Tetragonal CaGd2InS from first principles

CaGd2InS was derived from CaLa2InO (P4/mmm) by replacing O by S, then replacing La by Gd.

How was it computed?
Structure relaxed by PBEsol in our DFT code. Relaxed separately: the hybrid HSE06 (our DFT code).

Computing times, on virtual CPUs of a shared AMD EPYC server
Method | k-points | One run
PBEsol (our DFT code) | 7×7×7 | 38 s on 1 CPU
MS0 (VASP) | 7×7×7 | not given
r2SCAN (VASP) | 7×7×7 | not given
HSE06 (our DFT code) | 6×6×6 | 57 s on 8 CPUs
One run is the wall time to compute the 5-atom cell from scratch, at fixed geometry with those k-points, plus any analysis of its bands, orbitals and charges, which differs between methods.

A machine-learned potential finds that this structure, once disturbed, distorts and gains at least 97 meV per atom. The formation energy's elemental references include the S8 molecule. PBEsol: Without U the 4f levels lie too near the Fermi level. HSE06: An open 4f shell can settle in one of several states, which need not be the lowest. HSE06 tends to make a metal's bands too wide and its moments too large, so a GGA is often nearer to measurement. Bulk CaGd2InS was computed with parallel spins. At its relaxed geometry under PBEsol, the lower of two antiparallel starts ends about 20 meV per magnetic atom lower, so the moment, gap and stability given are not the ground state's.

Where are the atoms?
The crystal is tetragonal (P4/mmm). Its primitive cell in POSCAR format:
CaGd2InS
1.0
5.2058 0 0
0 5.2058 0
0 0 5.1591
S Ca In Gd
1 1 1 2
Direct
0 0 0.5
0 0 0
0.5 0.5 0
0 0.5 0.5
0.5 0 0.5

What is known of its stability?
At 0 K, PBEsol finds no imaginary vibration at the zone centre, though the machine-learned potential SevenNet-0 finds it unstable, with imaginary vibration in a supercell of 40 atoms (down to 39i cm⁻¹).

What does the calculation predict?
Method | Formation energy (eV/atom) | Spin moment per atom (μB) | Volume per atom (Å³) | Bulk modulus (GPa)
PBEsol | −0.944 | 2.85 | 27.96 | 55
HSE06 | −0.961 | 2.96 | 29.05 | 55

It has no band gap in PBEsol, and the states at the Fermi level are mainly Gd f and Gd d. It has none in HSE06 either.